Relaxed structures: Zr2CN

Biaxial strain was applied to Zr2CN in the (0001) plane. Positive strain is tensile. Indices refer to the conventional cell of the ordered crystal (R-3m). On the cubic axes of the simpler crystal in which C and N aren't told apart, (0001) is of the type {111}. The atoms and the rest of the lattice relaxed, so that the only stress is the imposed one.

Zr2CN (R-3m), +1% biaxial strain in the (0001) plane, relaxed in r2SCAN (VASP):
{"group": "R-3m", "cell": {"a": 3.321, "c": 16.04}, "sites": [["C", "3b", 0, 0, 0.5], ["N", "3a", 0, 0, 0], ["Zr", "6c", 0, 0, 0.2491]]}

Zr2CN (R-3m), +2% biaxial strain in the (0001) plane, relaxed in r2SCAN (VASP):
{"group": "R-3m", "cell": {"a": 3.354, "c": 15.948}, "sites": [["C", "3b", 0, 0, 0.5], ["N", "3a", 0, 0, 0], ["Zr", "6c", 0, 0, 0.2492]]}

Zr2CN (R-3m), +2% biaxial strain in the (0001) plane, relaxed in PBEsol (VASP):
{"group": "R-3m", "cell": {"a": 3.329, "c": 15.797}, "sites": [["C", "3b", 0, 0, 0.5], ["N", "3a", 0, 0, 0], ["Zr", "6c", 0, 0, 0.2496]]}

Zr2CN (R-3m), +3% biaxial strain in the (0001) plane, relaxed in r2SCAN (VASP):
{"group": "R-3m", "cell": {"a": 3.387, "c": 15.858}, "sites": [["C", "3b", 0, 0, 0.5], ["N", "3a", 0, 0, 0], ["Zr", "6c", 0, 0, 0.2493]]}

Zr2CN (R-3m), +3% biaxial strain in the (0001) plane, relaxed in PBEsol (VASP):
{"group": "R-3m", "cell": {"a": 3.362, "c": 15.699}, "sites": [["C", "3b", 0, 0, 0.5], ["N", "3a", 0, 0, 0], ["Zr", "6c", 0, 0, 0.2496]]}

Zr2CN (R-3m), +3% biaxial strain in the (0001) plane, other dimensions held, relaxed in r2SCAN (VASP):
{"group": "R-3m", "cell": {"a": 3.387, "c": 16.134}, "sites": [["C", "3b", 0, 0, 0.5], ["N", "3a", 0, 0, 0], ["Zr", "6c", 0, 0, 0.249]]}

Zr2CN (R-3m), +3% biaxial strain in the (0001) plane, other dimensions held, relaxed in PBEsol (VASP):
{"group": "R-3m", "cell": {"a": 3.362, "c": 15.995}, "sites": [["C", "3b", 0, 0, 0.5], ["N", "3a", 0, 0, 0], ["Zr", "6c", 0, 0, 0.2494]]}
